Relaxed structures: Ti3MoGa2

Films of Ti3MoGa2 with (100) faces were cut to different thicknesses. Each has the bulk's composition, and bare surfaces. Indices refer to the conventional cell of the ordered crystal (Cmmm). On the cubic axes of the simpler crystal in which Ga and Mo aren't told apart, (100) is of the type {110}. The in-plane lattice was held at the bulk's, and all atoms relaxed.

The (100) surface of Ti3MoGa2 (Cmmm), 4.3 Å film, relaxed in r2SCAN (VASP):
12
Lattice="12.9492 0 0 0 3.3715 0 0 0 15.1312" pbc="T T F"
Ti 2.019 0 6.324
Ti 6.475 0 6.346
Ti 10.93 0 6.324
Ga 4.198 1.686 6.596
Ga 8.751 1.686 6.596
Mo 0 1.686 6.963
Mo 6.475 1.686 8.168
Ga 2.277 1.686 8.536
Ga 10.672 1.686 8.536
Ti 0 0 8.785
Ti 4.455 0 8.807
Ti 8.494 0 8.807

The (100) surface of Ti3MoGa2 (Cmmm), 4.3 Å film, relaxed in PBEsol (GPAW):
12
Lattice="12.8518 0 0 0 3.3479 0 0 0 15.1312" pbc="T T F"
Ti 1.96 0 6.34
Ti 6.426 0 6.315
Ti 10.892 0 6.34
Ga 4.153 1.674 6.574
Ga 8.699 1.674 6.574
Mo 0 1.674 6.998
Mo 6.426 1.674 8.133
Ga 2.273 1.674 8.557
Ga 10.579 1.674 8.557
Ti 0 0 8.816
Ti 4.466 0 8.791
Ti 8.386 0 8.791

The (100) surface of Ti3MoGa2 (Cmmm), 6.4 Å film, relaxed in r2SCAN (VASP):
18
Lattice="12.9492 0 0 0 3.3715 0 0 0 17.2625" pbc="T T F"
Ga 4.311 1.686 6.413
Ga 8.639 1.686 6.413
Ti 2.095 0 6.496
Ti 6.475 0 6.549
Ti 10.854 0 6.496
Mo 0 1.686 6.518
Ti 0 0 8.631
Ti 4.296 0 8.631
Ti 8.653 0 8.631
Ga 2.067 1.686 8.631
Mo 6.475 1.686 8.631
Ga 10.882 1.686 8.631
Ti 6.475 0 10.714
Mo 0 1.686 10.744
Ti 2.095 0 10.766
Ti 10.854 0 10.766
Ga 4.311 1.686 10.85
Ga 8.639 1.686 10.85

The (100) surface of Ti3MoGa2 (Cmmm), 6.4 Å film, relaxed in PBEsol (GPAW):
18
Lattice="12.8518 0 0 0 3.3479 0 0 0 17.2625" pbc="T T F"
Ga 4.278 1.674 6.42
Ga 8.574 1.674 6.42
Ti 2.069 0 6.496
Ti 10.783 0 6.496
Ti 6.426 0 6.566
Mo 0 1.674 6.569
Ti 0 0 8.631
Ti 4.271 0 8.631
Ti 8.581 0 8.631
Ga 2.069 1.674 8.631
Mo 6.426 1.674 8.631
Ga 10.783 1.674 8.631
Ti 6.426 0 10.697
Mo 0 1.674 10.694
Ti 2.069 0 10.766
Ti 10.783 0 10.766
Ga 4.278 1.674 10.842
Ga 8.574 1.674 10.842

The (100) surface of Ti3MoGa2 (Cmmm), 8.5 Å film, relaxed in r2SCAN (VASP):
24
Lattice="12.9492 0 0 0 3.3715 0 0 0 19.3937" pbc="T T F"
Ga 4.287 1.686 6.446
Ga 8.662 1.686 6.446
Ti 2.068 0 6.451
Ti 10.881 0 6.451
Mo 0 1.686 6.544
Ti 6.475 0 6.552
Ti 0 0 8.638
Ti 4.301 0 8.644
Ti 8.648 0 8.644
Ga 2.064 1.686 8.589
Mo 6.475 1.686 8.569
Ga 10.885 1.686 8.589
Ti 2.174 0 10.749
Ti 10.776 0 10.749
Ti 6.475 0 10.756
Mo 0 1.686 10.825
Ga 4.41 1.686 10.805
Ga 8.539 1.686 10.805
Ti 0 0 12.842
Mo 6.475 1.686 12.85
Ti 4.406 0 12.942
Ti 8.543 0 12.942
Ga 2.187 1.686 12.948
Ga 10.762 1.686 12.948

The (100) surface of Ti3MoGa2 (Cmmm), 8.5 Å film, relaxed in PBEsol (GPAW):
24
Lattice="12.8518 0 0 0 3.3479 0 0 0 19.3937" pbc="T T F"
Ti 2.035 0 6.477
Ti 10.817 0 6.477
Ga 4.249 1.674 6.451
Ga 8.602 1.674 6.451
Ti 6.426 0 6.569
Mo 0 1.674 6.591
Ti 4.272 0 8.641
Ti 8.579 0 8.641
Ga 2.054 1.674 8.605
Mo 6.426 1.674 8.566
Ga 10.798 1.674 8.605
Ti 0 0 8.667
Ti 6.426 0 10.727
Ti 2.153 0 10.753
Ti 10.698 0 10.753
Mo 0 1.674 10.828
Ga 4.372 1.674 10.789
Ga 8.48 1.674 10.789
Ti 0 0 12.824
Mo 6.426 1.674 12.803
Ti 4.391 0 12.917
Ti 8.461 0 12.917
Ga 2.177 1.674 12.943
Ga 10.675 1.674 12.943
